V2Mo2S4TeSe3 (Pm)

This crystal was derived from WMoS2Te2 (R3m; itself made from WS2 by substitution) by replacing W by V, then replacing 75% of the Te by Se in an ordered pattern.

rev-vdW-DF2: plane-wave DFT (VASP), gave the structure
r2SCAN+D3(BJ): meta-GGA DFT (VASP), at the rev-vdW-DF2 geometry
TM: meta-GGA DFT (VASP), at the rev-vdW-DF2 geometry

Computing times, on virtual CPUs of a shared Intel Xeon server
Method | k-points | One run
rev-vdW-DF2 (VASP) | 10×6×3 | not given
r2SCAN+D3(BJ) (VASP) | 10×6×3 | not given
TM (VASP) | 10×6×3 | not given
HSE06+D3(BJ) (VASP) | 6×3×2 | not given
PBEsol+DMFT (w2dynamics) | 10×6×4 | 24 min on 16 CPUs
One run is the wall time to compute the 12-atom cell from scratch, at fixed geometry with those k-points, plus any analysis of its bands, orbitals and charges, which differs between methods. DMFT's k-points and times are for primitive cells, which can have fewer atoms, and one run covers its bands and all the iterations of its loop.

The formation energy's elemental references include the S8 molecule. TM is Tao and Mo's meta-GGA, which comes from an expansion of the density matrix. The density of states is a broadened average over interpolated bands, and can be 20% or more from the value at the Fermi level itself. Bulk V2Mo2S4TeSe3 was computed with parallel spins. At its relaxed geometry under rev-vdW-DF2, one antiparallel start ends about 30 meV per magnetic atom higher, and no other order was tried.

Property | rev-vdW-DF2 | r2SCAN+D3(BJ) | TM
Formation energy (eV/atom) | −0.801 | n/a | n/a
Spin moment per atom (μB) | 0.13 | 0.15 | 0.14
Volume per atom (Å³) | 19.39 | n/a | n/a
Density of states within 0.4 eV of E_F (states/eV per atom) | 0.35 | 0.23 | 0.28

It has no band gap in rev-vdW-DF2, and the states at the Fermi level are mainly V d. Dynamical mean-field theory (PBEsol+DMFT in w2dynamics; U = 3.2 eV and J = 0.53 eV on Mo d; U = 4.9 eV and J = 0.64 eV on V d; a static U of 3 eV on S p and 3 eV on Se p and 2 eV on Te p) describes the paramagnet at 600 K. Such results depend on U and J, and some true Mott insulators stay metals. The paramagnet is a metal whose quasiparticles are damped, so its mass enhancement is rough. It has a mass enhancement of 1.5 and no large unscreened d moment.

Its rev-vdW-DF2 energy of mixing from VMoS2Te2 and VMoS2Se2 in the R3m structure is +4 meV/atom.

Monoclinic, Pm (No. 6), with a = 5.657 Å, b = 3.271 Å, c = 12.710 Å, β = 98.5°
S 1a (0.709, 0, 0.1307), 1b (0.210, 1/2, 0.1313), 1a (0.122, 0, 0.3625), 1b (0.620, 1/2, 0.3598)
Mo 1b (0.990, 1/2, 0.4803), 1a (0.497, 0, 0.4808)
Se 1b (0.128, 1/2, 0.8886), 1a (0.631, 0, 0.8875), 1b (0.706, 1/2, 0.6169)
Te 1a (0.212, 0, 0.6353)
V 1a (0.006, 0, 0.0200), 1b (0.506, 1/2, 0.0184)